In2Al2PSb3 (P4mm)

In2Al2PSb3 was derived from In2Ga2AsSb3 (P4mm; itself made from InSb by substitution) by replacing As by P, then replacing Ga by Al.

Structure relaxed by PBEsol in the program VASP. Also run on that structure: the hybrid HSE06 (VASP). Relaxed separately: the machine-learned potential PET-OMAD-S and r2SCAN (VASP).

Computing times, on virtual CPUs of a shared AMD EPYC server
Method | k-points | One run
PBEsol (VASP) | 10×10×3 | 3.5 min on 1 CPU
rMGGAC (VASP) | 10×10×3 | 31 min on 4 CPUs
r2SCAN (VASP) | 10×10×3 | 2.8 min on 2 CPUs
HSE06 (VASP) | 10×10×4 | 33 min on 16 CPUs
PET-OMAD-S | n/a | under 1 s on 1 CPU
One run is the wall time to compute the 8-atom cell from scratch, at fixed geometry with those k-points, plus any analysis of its bands, orbitals and charges, which differs between methods. HSE06 (VASP) takes its exact exchange from every second k-point along each axis.

A machine-learned potential finds that this structure, once disturbed, distorts and gains at least 87 meV per atom. The formation energy's elemental references include orthorhombic P. HSE06 tends to make a metal's bands too wide and its moments too large, so a GGA is often nearer to measurement. The density of states is a broadened average over interpolated bands, and can be 20% or more from the value at the Fermi level itself.

Method | Formation energy (eV/atom) | Volume per atom (Å³) | Density of states at E_F (states/eV per atom)
PBEsol | 0.043 | 24.25 | 0.45
HSE06 | n/a | n/a | 0.35
PET-OMAD-S | 0.044 | 24.34 | n/a
r2SCAN | 0.020 | 24.90 | 0.43

It has no band gap in PBEsol. It has none in HSE06 either.

At 0 K, PET-OMAD-S finds it unstable, with imaginary vibration at the zone centre (down to 136i cm⁻¹). In PBEsol it is unstable against its elements.

The crystal is tetragonal (P4mm). Its primitive cell in fractional coordinates:
a, b, c = 4.037, 4.037, 11.903 Å; α, β, γ = 90°, 90°, 90°
Al 0 0 0.0304
Al 0.5 0.5 0.2456
P 0 0 0.2347
In 0 0 0.4544
In 0.5 0.5 0.7358
Sb 0.5 0.5 0.4875
Sb 0 0 0.7944
Sb 0.5 0.5 0.0174